Relaxed structures: Ag2Cu5

The crystal structure of Ag2Cu5 was changed from I4/mmm to R-3m or Immm. The composition was held, and the atoms and the lattice relaxed within each structure's symmetry.

Ag2Cu5 (I4/mmm), started as I4/mmm, relaxed in r2SCAN+D4:
{"group": "I4/mmm", "cell": {"a": 2.772, "c": 23.602}, "sites": [["Ag", "4e", 0, 0, 0.2959], ["Cu", "2a", 0, 0, 0], ["Cu", "4e", 0, 0, 0.1257], ["Cu", "4e", 0, 0, 0.4371]]}

Ag2Cu5 (I4/mmm), started as I4/mmm, relaxed in HSE06:
{"group": "I4/mmm", "cell": {"a": 2.833, "c": 23.876}, "sites": [["Ag", "4e", 0, 0, 0.2955], ["Cu", "2a", 0, 0, 0], ["Cu", "4e", 0, 0, 0.1263], ["Cu", "4e", 0, 0, 0.437]]}

Ag2Cu5 (R-3m), relaxed in PBEsol:
{"group": "R-3m", "cell": {"a": 2.665, "c": 44.504}, "sites": [["Ag", "6c", 0, 0, 0.1386], ["Cu", "3a", 0, 0, 0], ["Cu", "6c", 0, 0, 0.289], ["Cu", "6c", 0, 0, 0.4218]]}

Ag2Cu5 (R-3m), relaxed in r2SCAN+D4:
{"group": "R-3m", "cell": {"a": 2.669, "c": 44.623}, "sites": [["Ag", "6c", 0, 0, 0.1383], ["Cu", "3a", 0, 0, 0], ["Cu", "6c", 0, 0, 0.2892], ["Cu", "6c", 0, 0, 0.4214]]}

Ag2Cu5 (R-3m), relaxed in HSE06:
{"group": "R-3m", "cell": {"a": 2.727, "c": 45.148}, "sites": [["Ag", "6c", 0, 0, 0.1386], ["Cu", "3a", 0, 0, 0], ["Cu", "6c", 0, 0, 0.2892], ["Cu", "6c", 0, 0, 0.4218]]}

Ag2Cu5 (I4/mmm), started as Immm, relaxed in PBEsol:
{"group": "I4/mmm", "cell": {"a": 2.741, "c": 24.012}, "sites": [["Ag", "4e", 0, 0, 0.2949], ["Cu", "2a", 0, 0, 0], ["Cu", "4e", 0, 0, 0.1275], ["Cu", "4e", 0, 0, 0.4362]]}
